Computed properties of Zr2FeIr (P4/mmm)

Zr2FeIr was modelled from Hf2FeIr (P4/mmm) by replacing Hf by Zr.

PBEsol: plane-wave DFT (VASP), gave the structure
MACE-MPA-0: machine-learned potential, relaxed for itself
MN15-L: meta-GGA DFT (VASP), at the PBEsol geometry

Computing times, on virtual CPUs of a shared Intel Xeon server
Method | k-points | One run
PBEsol (VASP) | 9×9×12 | not given
MN15-L (VASP) | 9×9×12 | not given
r2SCAN (Quantum ESPRESSO) | 9×9×12 | 6.6 min on 12 CPUs
MACE-MPA-0 | n/a | under 1 s on 1 CPU
PBEsol+DMFT (w2dynamics) | 16×12×12 | not given
One run is the wall time to compute the 4-atom cell from scratch, at fixed geometry with those k-points, plus any analysis of its bands, orbitals and charges, which differs between methods. DMFT's k-points and times are for primitive cells, which can have fewer atoms, and one run covers its bands and all the iterations of its loop.

The anisotropy is the energy with the spins across an axis, as a mean over such directions, less that with them along it. Here that axis is the crystal's main axis of symmetry. It is the spin-orbit part alone, with no dipolar or shape energy, for a perfectly ordered crystal at 0 K, from the magnetic force theorem on a finer k-mesh than the one listed (in the first method, 14×14×20). In tests on 17 metals, PBEsol gave the measured sign for 16, but came within a factor of two for only 10. MN15-L is a nonseparable meta-GGA of the Minnesota family, fitted mostly to molecules. Bulk Zr2FeIr was computed with parallel spins. At its relaxed geometry under PBEsol, the lower of two antiparallel starts ends about 50 meV per magnetic atom higher, and no other order was tried.

The crystal is tetragonal (P4/mmm). Its primitive cell in POSCAR format:
Zr2FeIr
1.0
4.5226 0 0
0 4.5226 0
0 0 3.2479
Fe Zr Ir
1 2 1
Direct
0 0 0
0 0.5 0.5
0.5 0 0.5
0.5 0.5 0

Method | Formation energy (eV/atom) | Spin moment per atom (μB) | Volume per atom (Å³) | Magnetocrystalline anisotropy (positive for an easy axis), in meV/atom
PBEsol | −0.541 | 0.20 | 16.61 | −0.064
MACE-MPA-0 | −0.515 | n/a | 17.31 | n/a
MN15-L | n/a | 0.21 | n/a | n/a

It has no band gap in PBEsol, and the states at the Fermi level are mainly Fe d, Zr d and Ir d. With levels on about a quarter more k-points along each axis than its usual fine mesh, PBEsol gives a magnetocrystalline anisotropy (positive for an easy axis) of −0.084 meV/atom. Dynamical mean-field theory (PBEsol+DMFT in w2dynamics; U = 6.6 eV and J = 0.82 eV on Fe d) describes the paramagnet at 600 K. Such results depend on U and J. The paramagnet is a metal whose quasiparticles are damped, so its mass enhancement is rough. It has a mass enhancement of 2.1 and unscreened d moments of up to 0.9 μB.

At 0 K, PBEsol finds no imaginary vibration at the zone centre.